Relaxed structures: GaAs

Biaxial strain was applied to GaAs in the (11-20) plane. Positive strain is tensile. The atoms and the rest of the lattice relaxed, so that the only stress is the imposed one.

GaAs (P63mc), relaxed in TPSSh (VASP):
{"group": "P6_3mc", "cell": {"a": 4.007, "c": 6.597}, "sites": [["As", "2b", "1/3", "2/3", 0.3741], ["Ga", "2b", "1/3", "2/3", 0.9998]]}

GaAs (P63mc), -3% biaxial strain in the (11-20) plane, relaxed in PBEsol (GPAW):
{"group": "Cmc2_1", "cell": {"a": 4.099, "b": 6.738, "c": 6.409}, "sites": [["As", "4a", 0, 0.3231, 0.6241], ["Ga", "4a", 0, 0.3373, 0.002]]}

GaAs (P63mc), -3% biaxial strain in the (11-20) plane, relaxed in LDA (our DFT code):
{"group": "Cmc2_1", "cell": {"a": 4.03, "b": 6.633, "c": 6.314}, "sites": [["As", "4a", 0, 0.3242, 0.6242], ["Ga", "4a", 0, 0.3363, 0.0019]]}

GaAs (P63mc), -3% biaxial strain in the (11-20) plane, relaxed in r2SCAN+D3(BJ)-ATM (our DFT code):
{"group": "Cmc2_1", "cell": {"a": 4.056, "b": 6.684, "c": 6.364}, "sites": [["As", "4a", 0, 0.325, 0.6244], ["Ga", "4a", 0, 0.3358, 0.0017]]}

GaAs (P63mc), -3% biaxial strain in the (11-20) plane, relaxed in TPSSh (VASP):
{"group": "Cmc2_1", "cell": {"a": 4.084, "b": 6.732, "c": 6.399}, "sites": [["As", "4a", 0, 0.3247, 0.6243], ["Ga", "4a", 0, 0.3362, 0.0018]]}

GaAs (P63mc), -1.5% biaxial strain in the (11-20) plane, relaxed in PBEsol (GPAW):
{"group": "Cmc2_1", "cell": {"a": 4.05, "b": 6.843, "c": 6.508}, "sites": [["As", "4a", 0, 0.3294, 0.6252], ["Ga", "4a", 0, 0.3345, 0.0009]]}

GaAs (P63mc), -1.5% biaxial strain in the (11-20) plane, relaxed in LDA (our DFT code):
{"group": "Cmc2_1", "cell": {"a": 3.985, "b": 6.736, "c": 6.411}, "sites": [["As", "4a", 0, 0.3297, 0.6253], ["Ga", "4a", 0, 0.3342, 0.0008]]}

GaAs (P63mc), -1.5% biaxial strain in the (11-20) plane, relaxed in r2SCAN+D3(BJ)-ATM (our DFT code):
{"group": "Cmc2_1", "cell": {"a": 4.013, "b": 6.788, "c": 6.463}, "sites": [["As", "4a", 0, 0.3299, 0.6254], ["Ga", "4a", 0, 0.3341, 0.0007]]}

GaAs (P63mc), -1.5% biaxial strain in the (11-20) plane, relaxed in TPSSh (VASP):
{"group": "Cmc2_1", "cell": {"a": 4.042, "b": 6.836, "c": 6.498}, "sites": [["As", "4a", 0, 0.3295, 0.6252], ["Ga", "4a", 0, 0.3346, 0.0009]]}

GaAs (P63mc), +1.5% biaxial strain in the (11-20) plane, relaxed in PBEsol (GPAW):
{"group": "Cmc2_1", "cell": {"a": 3.978, "b": 7.051, "c": 6.706}, "sites": [["As", "4a", 0, 0.3361, 0.1267], ["Ga", "4a", 0, 0.3329, 0.4994]]}

GaAs (P63mc), +1.5% biaxial strain in the (11-20) plane, relaxed in LDA (our DFT code):
{"group": "Cmc2_1", "cell": {"a": 3.918, "b": 6.941, "c": 6.607}, "sites": [["As", "4a", 0, 0.3359, 0.1268], ["Ga", "4a", 0, 0.333, 0.4993]]}

GaAs (P63mc), +1.5% biaxial strain in the (11-20) plane, relaxed in r2SCAN+D3(BJ)-ATM (our DFT code):
{"group": "Cmc2_1", "cell": {"a": 3.95, "b": 6.994, "c": 6.659}, "sites": [["As", "4a", 0, 0.3358, 0.1267], ["Ga", "4a", 0, 0.333, 0.4994]]}

GaAs (P63mc), +1.5% biaxial strain in the (11-20) plane, relaxed in TPSSh (VASP):
{"group": "Cmc2_1", "cell": {"a": 3.978, "b": 7.045, "c": 6.696}, "sites": [["As", "4a", 0, 0.3361, 0.1265], ["Ga", "4a", 0, 0.3326, 0.4996]]}

GaAs (P63mc), +3% biaxial strain in the (11-20) plane, relaxed in PBEsol (GPAW):
{"group": "Cmc2_1", "cell": {"a": 3.95, "b": 7.155, "c": 6.805}, "sites": [["As", "4a", 0, 0.338, 0.1273], ["Ga", "4a", 0, 0.333, 0.4988]]}

GaAs (P63mc), +3% biaxial strain in the (11-20) plane, relaxed in LDA (our DFT code):
{"group": "Cmc2_1", "cell": {"a": 3.892, "b": 7.044, "c": 6.704}, "sites": [["As", "4a", 0, 0.3378, 0.1273], ["Ga", "4a", 0, 0.3332, 0.4988]]}

GaAs (P63mc), +3% biaxial strain in the (11-20) plane, relaxed in r2SCAN+D3(BJ)-ATM (our DFT code):
{"group": "Cmc2_1", "cell": {"a": 3.926, "b": 7.098, "c": 6.758}, "sites": [["As", "4a", 0, 0.3377, 0.1272], ["Ga", "4a", 0, 0.3328, 0.499]]}

GaAs (P63mc), +3% biaxial strain in the (11-20) plane, relaxed in TPSSh (VASP):
{"group": "Cmc2_1", "cell": {"a": 3.955, "b": 7.149, "c": 6.795}, "sites": [["As", "4a", 0, 0.3382, 0.1269], ["Ga", "4a", 0, 0.3321, 0.4992]]}

GaAs (P63mc), +3% biaxial strain in the (11-20) plane, other dimensions held, relaxed in PBEsol (GPAW):
{"group": "Cmc2_1", "cell": {"a": 4.011, "b": 7.155, "c": 6.805}, "sites": [["As", "4a", 0, 0.3364, 0.1268], ["Ga", "4a", 0, 0.3331, 0.4993]]}

GaAs (P63mc), +3% biaxial strain in the (11-20) plane, other dimensions held, relaxed in LDA (our DFT code):
{"group": "Cmc2_1", "cell": {"a": 3.948, "b": 7.044, "c": 6.704}, "sites": [["As", "4a", 0, 0.3363, 0.1268], ["Ga", "4a", 0, 0.3332, 0.4993]]}

GaAs (P63mc), +3% biaxial strain in the (11-20) plane, other dimensions held, relaxed in r2SCAN+D3(BJ)-ATM (our DFT code):
{"group": "Cmc2_1", "cell": {"a": 3.979, "b": 7.098, "c": 6.758}, "sites": [["As", "4a", 0, 0.3364, 0.1267], ["Ga", "4a", 0, 0.3329, 0.4994]]}

GaAs (P63mc), +3% biaxial strain in the (11-20) plane, other dimensions held, relaxed in TPSSh (VASP):
{"group": "Cmc2_1", "cell": {"a": 4.007, "b": 7.149, "c": 6.795}, "sites": [["As", "4a", 0, 0.3368, 0.1264], ["Ga", "4a", 0, 0.3323, 0.4997]]}
